Computed properties of LaPtAs (I41md)

The starting structure is a calculated one from the Alexandria database (agm002136280).

How was it computed?
We optimised the atoms and lattice with plane-wave r2SCAN in our DFT code, keeping the symmetry. We then ran the hybrid HSE06 (VASP) on the result. For comparison we relaxed it with PBEsol (our DFT code) and the machine-learned potential PET-OMat-S.

Computing times, on virtual CPUs of a shared Intel Xeon server
Method | k-points | One run
r2SCAN (our DFT code) | 8×8×8 | 86 s on 1 CPU
r2SCAN (VASP) | 8×8×8 | not given
PBEsol (our DFT code) | 8×8×8 | 74 s on 1 CPU
r2SCAN+SOC (our DFT code) | 8×8×8 | 3.4 min on 2 CPUs
TM (VASP) | 8×8×8 | not given
HSE06 (VASP) | 8×8×8 | not given
PET-OMat-S | n/a | under 1 s on 1 CPU
One run is the wall time to compute the 6-atom cell from scratch, at fixed geometry with those k-points, plus any analysis of its bands, orbitals and charges, which differs between methods. HSE06 (VASP) takes its exact exchange from every second k-point along each axis.

HSE06 tends to make a metal's bands too wide and its moments too large, so a GGA is often nearer to measurement. The density of states is a broadened average over interpolated bands, and can be 20% or more from the value at the Fermi level itself.

Where are the atoms?
The crystal is tetragonal, I41md (No. 109), with a = 4.242 Å, c = 15.167 Å. Its sites are As 4a (0, 0, 0.4170); La 4a (0, 0, 0.0000); Pt 4a (0, 0, 0.5828).

What does the calculation predict?
Property | Method and value
Formation energy (eV/atom) | r2SCAN gives −1.453, PBEsol gives −1.281, PET-OMat-S gives −1.296
Volume per atom (Å³) | r2SCAN gives 22.74, PBEsol gives 22.09, PET-OMat-S gives 22.99
Bulk modulus (GPa) | PBEsol gives 118
Density of states at E_F (states/eV per atom) | r2SCAN gives 0.42, HSE06 gives 0.27, PBEsol gives 0.50
Shear modulus (GPa) | PBEsol gives 41
Debye temperature from elasticity (K) | PBEsol gives 239
Highest phonon at Γ (cm⁻¹) | PBEsol gives 239, PET-OMat-S gives 214

It has no band gap in r2SCAN. It has none in HSE06 either.

What is known of its stability?
At 0 K, PBEsol finds no imaginary vibration at the zone centre, though PET-OMat-S finds a vibration that is very soft or unstable.